Relaxed structures: LuSe

Films of LuSe with (110) faces were cut to different thicknesses. Each has the bulk's composition, and bare surfaces. The in-plane lattice was held at the bulk's, and all atoms relaxed.

The (110) surface of LuSe (Fm-3m), 3.9 Å film, relaxed in PBEsol (VASP):
4
Lattice="3.924 0 0 0 5.5493 0 0 0 14.9616" pbc="T T F"
Se 1.962 0 6.241
Lu 1.962 2.775 6.923
Lu 0 0 8.039
Se 0 2.775 8.721

The (110) surface of LuSe (Fm-3m), 5.9 Å film, relaxed in PBEsol (VASP):
6
Lattice="3.924 0 0 0 5.5493 0 0 0 16.9232" pbc="T T F"
Se 1.962 0 6.415
Lu 1.962 2.775 6.658
Lu 0 0 8.462
Se 0 2.775 8.462
Lu 1.962 2.775 10.265
Se 1.962 0 10.508

The (110) surface of LuSe (Fm-3m), 7.8 Å film, relaxed in PBEsol (VASP):
8
Lattice="3.924 0 0 0 5.5493 0 0 0 18.8848" pbc="T T F"
Se 1.962 0 6.376
Lu 1.962 2.775 6.678
Lu 0 0 8.396
Se 0 2.775 8.524
Se 1.962 0 10.36
Lu 1.962 2.775 10.489
Lu 0 0 12.207
Se 0 2.775 12.509

The (110) surface of LuSe (Fm-3m), 9.8 Å film, relaxed in PBEsol (VASP):
10
Lattice="3.924 0 0 0 5.5493 0 0 0 20.8464" pbc="T T F"
Se 1.962 0 6.384
Lu 1.962 2.775 6.655
Lu 0 0 8.367
Se 0 2.775 8.484
Se 1.962 0 10.423
Lu 1.962 2.775 10.423
Se 0 2.775 12.362
Lu 0 0 12.48
Lu 1.962 2.775 14.191
Se 1.962 0 14.462
